Relaxed structures: GePtS2Se2

Sheets with different numbers of (100) layers were taken from layered GePtS2Se2, stacked as in the bulk. Indices refer to the conventional cell of the ordered crystal (P2/m). Each sheet stands free in vacuum, and its atoms and in-plane lattice relaxed.

A sheet of GePtS2Se2 (P2/m), 1 layer, relaxed in rVV10:
6
Lattice="6.2688 0 0 0 3.6179 0 0 0 15.8824" pbc="T T F"
Se 1.023 1.809 6.481
S 4.248 0 6.618
Pt 0 0 7.941
Ge 3.134 1.809 7.941
S 2.021 0 9.264
Se 5.245 1.809 9.401

A sheet of GePtS2Se2 (P2/m), 2 layers, relaxed in rVV10:
12
Lattice="6.2838 0 0 0 3.6429 0 0 0 21.4305" pbc="T T F"
Se 1.017 1.821 6.474
S 4.266 0 6.605
Pt 6.278 0 7.94
Ge 3.139 1.821 7.907
S 2.034 0 9.247
Se 5.248 1.821 9.379
Se 1.007 1.821 12.052
S 4.221 0 12.184
Pt 6.261 0 13.491
Ge 3.117 1.821 13.523
S 1.989 0 14.826
Se 5.238 1.821 14.957
